Relaxed structures: Ba2SrTi3O9

The amount of N in Ba2SrTi3O9 was varied, by putting it in place of one O atom (site 3 of 5) in cells of 30 and 15 atoms. In each cell the atoms and the lattice relaxed.

N substituting for O (site 3 of 5) in Ba2SrTi3O9 (Amm2), 5.56% N, spin-polarized, relaxed in PBEsol (VASP):
30
Lattice="3.953 0.0828 -5.6599 -3.953 0.0828 -5.6599 0 8.5021 -2.953" pbc="T T T"
Ba 0 3.002 -10.421
O 0 5.83 -10.383
O 0 0.173 -10.305
O -2.033 7.179 -9.031
O 2.033 7.179 -9.031
O -1.995 1.488 -8.899
O 1.995 1.488 -8.899
O -1.946 4.271 -8.903
O 1.946 4.271 -8.903
Ba 0 5.778 -7.657
Sr 0 0.162 -7.612
Ti -1.965 2.935 -7.643
Ti 1.965 2.935 -7.643
O 0 8.529 -7.63
O 0 2.816 -7.512
O -2.024 7.165 -6.165
O 2.024 7.165 -6.165
O -1.98 1.423 -6.096
O 1.98 1.423 -6.096
O -1.935 4.332 -6.115
O 1.935 4.332 -6.115
Ti -1.987 5.82 -4.888
Ti 1.987 5.82 -4.888
Ti -1.993 0.111 -4.792
Ti 1.993 0.111 -4.792
Ba 0 2.893 -4.74
N 0 5.747 -4.742
Sr 0 0.087 -1.97
Ba 0 5.659 -1.969
O 0 2.793 -1.839

N substituting for O (site 3 of 5) in Ba2SrTi3O9 (Amm2), 11.1% N, spin-polarized, relaxed in PBEsol (VASP):
15
Lattice="-3.961 0 0 0 0.1151 -5.6881 0 -8.4379 -2.6722" pbc="T T T"
Ti -1.98 -8.299 -7.501
Ba 0 -5.498 -7.449
O -1.98 -1.292 -6.108
O -1.98 -7.018 -5.927
O -1.98 -4.248 -5.918
Sr 0 -8.33 -4.663
Ti -1.98 -5.576 -4.677
Ba 0 -2.729 -4.717
O 0 0.084 -4.693
O 0 -5.658 -4.518
O -1.98 -1.317 -3.252
O -1.98 -7.093 -3.106
O -1.98 -4.163 -3.138
Ti -1.98 -2.654 -1.972
N 0 -2.741 -1.745
